Relaxed structures: Sn2Pb4C3Ge3

In Sn2Pb4C3Ge3, every Sn atom was replaced by Zr or Nb. Each began in the structure of Sn2Pb4C3Ge3, and the atoms and the lattice relaxed within its symmetry.

Sn2Pb4C3Ge3 (P3m1), unstable to distortion according to a learned potential, relaxed in r2SCAN (VASP):
{"group": "P3m1", "cell": {"a": 3.643, "c": 24.769}, "sites": [["C", "1a", 0, 0, 0.3355], ["C", "1b", "1/3", "2/3", 0.0926], ["C", "1c", "2/3", "1/3", 0.2084], ["Ge", "1a", 0, 0, 0.9428], ["Ge", "1b", "1/3", "2/3", 0.4911], ["Ge", "1c", "2/3", "1/3", 0.7268], ["Pb", "1a", 0, 0, 0.057], ["Pb", "1b", "1/3", "2/3", 0.638], ["Pb", "1c", "2/3", "1/3", 0.301], ["Pb", "1c", "2/3", "1/3", 0.8549], ["Sn", "1a", 0, 0, 0.4222], ["Sn", "1b", "1/3", "2/3", 0.1797]]}

Sn2Pb4C3Ge3 (P3m1), unstable to distortion according to a learned potential, relaxed in PBE (GPAW):
{"group": "P3m1", "cell": {"a": 3.649, "c": 25.006}, "sites": [["C", "1a", 0, 0, 0.336], ["C", "1b", "1/3", "2/3", 0.0938], ["C", "1c", "2/3", "1/3", 0.2094], ["Ge", "1a", 0, 0, 0.9432], ["Ge", "1b", "1/3", "2/3", 0.4931], ["Ge", "1c", "2/3", "1/3", 0.7252], ["Pb", "1a", 0, 0, 0.0581], ["Pb", "1b", "1/3", "2/3", 0.6351], ["Pb", "1c", "2/3", "1/3", 0.3014], ["Pb", "1c", "2/3", "1/3", 0.8519], ["Sn", "1a", 0, 0, 0.4223], ["Sn", "1b", "1/3", "2/3", 0.1804]]}

Zr2Pb4C3Ge3 (P3m1), unstable to distortion according to a learned potential, relaxed in PBE (GPAW):
{"group": "P3m1", "cell": {"a": 3.577, "c": 24.988}, "sites": [["C", "1a", 0, 0, 0.3404], ["C", "1b", "1/3", "2/3", 0.0949], ["C", "1c", "2/3", "1/3", 0.2107], ["Ge", "1a", 0, 0, 0.9395], ["Ge", "1b", "1/3", "2/3", 0.5069], ["Ge", "1c", "2/3", "1/3", 0.7196], ["Pb", "1a", 0, 0, 0.0575], ["Pb", "1b", "1/3", "2/3", 0.6263], ["Pb", "1c", "2/3", "1/3", 0.3025], ["Pb", "1c", "2/3", "1/3", 0.8461], ["Zr", "1a", 0, 0, 0.4246], ["Zr", "1b", "1/3", "2/3", 0.1811]]}

Nb2Pb4C3Ge3 (P3m1), unstable to distortion according to a learned potential, relaxed in PBE (GPAW):
{"group": "P3m1", "cell": {"a": 3.473, "c": 25.854}, "sites": [["C", "1a", 0, 0, 0.3617], ["C", "1b", "1/3", "2/3", 0.0912], ["C", "1c", "2/3", "1/3", 0.1889], ["Ge", "1a", 0, 0, 0.9362], ["Ge", "1b", "1/3", "2/3", 0.5113], ["Ge", "1c", "2/3", "1/3", 0.7226], ["Nb", "1a", 0, 0, 0.4348], ["Nb", "1b", "1/3", "2/3", 0.1693], ["Pb", "1a", 0, 0, 0.0503], ["Pb", "1b", "1/3", "2/3", 0.6295], ["Pb", "1c", "2/3", "1/3", 0.3122], ["Pb", "1c", "2/3", "1/3", 0.8418]]}
